Relaxed structures: Nb2C

Shear strain was applied to Nb2C between [11-20] and [0001]. The strain is the decrease of the right angle between them, in hundredths of a radian. Only the atoms relaxed in the strained cells.

Nb2C (P-3m1), +0.75% shear strain between [11-20] and [0001], relaxed in PBE (GPAW):
{"group": "P-1", "cell": {"a": 3.132, "b": 3.132, "c": 4.98, "alpha": 90.21, "beta": 90.21, "gamma": 120.0}, "sites": [["C", "1a", 0, 0, 0], ["Nb", "2i", 0.3363, 0.6694, 0.2496]]}

Nb2C (P-3m1), +1.5% shear strain between [11-20] and [0001], relaxed in PBE (GPAW):
{"group": "P-1", "cell": {"a": 3.132, "b": 3.132, "c": 4.98, "alpha": 90.43, "beta": 90.43, "gamma": 120.0}, "sites": [["C", "1a", 0, 0, 0], ["Nb", "2i", 0.3394, 0.672, 0.2496]]}

Nb2C (P-3m1), +2.25% shear strain between [11-20] and [0001], relaxed in PBE (GPAW):
{"group": "P-1", "cell": {"a": 3.132, "b": 3.132, "c": 4.98, "alpha": 90.64, "beta": 90.64, "gamma": 120.0}, "sites": [["C", "1a", 0, 0, 0], ["Nb", "2i", 0.3427, 0.6745, 0.2495]]}
